Relaxed structures: Nb2IrPd

In Nb2IrPd, every Pd atom was replaced by Cu, Zn or Rh. Each began in the structure of Nb2IrPd, and the atoms and the lattice relaxed within its symmetry.

Nb2IrPd (P4/mmm), relaxed in N12 (VASP):
{"group": "P4/mmm", "cell": {"a": 2.817, "c": 7.969}, "sites": [["Ir", "1c", 0.5, 0.5, 0], ["Nb", "2g", 0, 0, 0.2406], ["Pd", "1d", 0.5, 0.5, 0.5]]}

Nb2IrPd (P4/mmm), relaxed in WC (GPAW):
{"group": "P4/mmm", "cell": {"a": 2.814, "c": 7.953}, "sites": [["Ir", "1c", 0.5, 0.5, 0], ["Nb", "2g", 0, 0, 0.2419], ["Pd", "1d", 0.5, 0.5, 0.5]]}

Nb2IrPd (P4/mmm), relaxed in MS2 (VASP):
{"group": "P4/mmm", "cell": {"a": 2.814, "c": 7.964}, "sites": [["Ir", "1c", 0.5, 0.5, 0], ["Nb", "2g", 0, 0, 0.241], ["Pd", "1d", 0.5, 0.5, 0.5]]}

Nb2IrCu (P4/mmm), relaxed in PBEsol (our DFT code):
{"group": "P4/mmm", "cell": {"a": 2.802, "c": 7.721}, "sites": [["Cu", "1d", 0.5, 0.5, 0.5], ["Ir", "1c", 0.5, 0.5, 0], ["Nb", "2g", 0, 0, 0.2495]]}

Nb2IrCu (P4/mmm), relaxed in WC (GPAW):
{"group": "P4/mmm", "cell": {"a": 2.805, "c": 7.738}, "sites": [["Cu", "1d", 0.5, 0.5, 0.5], ["Ir", "1c", 0.5, 0.5, 0], ["Nb", "2g", 0, 0, 0.2494]]}

Nb2IrCu (P4/mmm), relaxed in MS2 (VASP):
{"group": "P4/mmm", "cell": {"a": 2.812, "c": 7.695}, "sites": [["Cu", "1d", 0.5, 0.5, 0.5], ["Ir", "1c", 0.5, 0.5, 0], ["Nb", "2g", 0, 0, 0.2497]]}

Nb2IrZn (P4/mmm), relaxed in PBEsol (our DFT code):
{"group": "P4/mmm", "cell": {"a": 2.837, "c": 7.767}, "sites": [["Ir", "1c", 0.5, 0.5, 0], ["Nb", "2g", 0, 0, 0.244], ["Zn", "1d", 0.5, 0.5, 0.5]]}

Nb2IrZn (P4/mmm), relaxed in N12 (VASP):
{"group": "P4/mmm", "cell": {"a": 2.842, "c": 7.82}, "sites": [["Ir", "1c", 0.5, 0.5, 0], ["Nb", "2g", 0, 0, 0.2422], ["Zn", "1d", 0.5, 0.5, 0.5]]}

Nb2IrZn (P4/mmm), relaxed in WC (GPAW):
{"group": "P4/mmm", "cell": {"a": 2.84, "c": 7.774}, "sites": [["Ir", "1c", 0.5, 0.5, 0], ["Nb", "2g", 0, 0, 0.2444], ["Zn", "1d", 0.5, 0.5, 0.5]]}

Nb2IrZn (P4/mmm), relaxed in MS2 (VASP):
{"group": "P4/mmm", "cell": {"a": 2.842, "c": 7.769}, "sites": [["Ir", "1c", 0.5, 0.5, 0], ["Nb", "2g", 0, 0, 0.2437], ["Zn", "1d", 0.5, 0.5, 0.5]]}

Nb2IrRh (P4/mmm), relaxed in PBEsol (our DFT code):
{"group": "P4/mmm", "cell": {"a": 2.836, "c": 7.683}, "sites": [["Ir", "1c", 0.5, 0.5, 0], ["Nb", "2g", 0, 0, 0.2498], ["Rh", "1d", 0.5, 0.5, 0.5]]}

Nb2IrRh (P4/mmm), relaxed in WC (GPAW):
{"group": "P4/mmm", "cell": {"a": 2.841, "c": 7.699}, "sites": [["Ir", "1c", 0.5, 0.5, 0], ["Nb", "2g", 0, 0, 0.2495], ["Rh", "1d", 0.5, 0.5, 0.5]]}

Nb2IrRh (P4/mmm), relaxed in MS2 (VASP):
{"group": "P4/mmm", "cell": {"a": 2.842, "c": 7.703}, "sites": [["Ir", "1c", 0.5, 0.5, 0], ["Nb", "2g", 0, 0, 0.2489], ["Rh", "1d", 0.5, 0.5, 0.5]]}

Nb2IrCu (P4/mmm), held on the lattice of Nb2IrPd, relaxed in r2SCAN (our DFT code):
{"group": "P4/mmm", "cell": {"a": 2.829, "c": 7.999}, "sites": [["Cu", "1d", 0.5, 0.5, 0.5], ["Ir", "1c", 0.5, 0.5, 0], ["Nb", "2g", 0, 0, 0.2451]]}

Nb2IrCu (P4/mmm), held on the lattice of Nb2IrPd, relaxed in PBEsol (our DFT code):
{"group": "P4/mmm", "cell": {"a": 2.81, "c": 7.944}, "sites": [["Cu", "1d", 0.5, 0.5, 0.5], ["Ir", "1c", 0.5, 0.5, 0], ["Nb", "2g", 0, 0, 0.2458]]}

Nb2IrCu (P4/mmm), held on the lattice of Nb2IrPd, relaxed in WC (GPAW):
{"group": "P4/mmm", "cell": {"a": 2.814, "c": 7.952}, "sites": [["Cu", "1d", 0.5, 0.5, 0.5], ["Ir", "1c", 0.5, 0.5, 0], ["Nb", "2g", 0, 0, 0.2459]]}

Nb2IrCu (P4/mmm), held on the lattice of Nb2IrPd, relaxed in MS2 (VASP):
{"group": "P4/mmm", "cell": {"a": 2.814, "c": 7.963}, "sites": [["Cu", "1d", 0.5, 0.5, 0.5], ["Ir", "1c", 0.5, 0.5, 0], ["Nb", "2g", 0, 0, 0.2453]]}
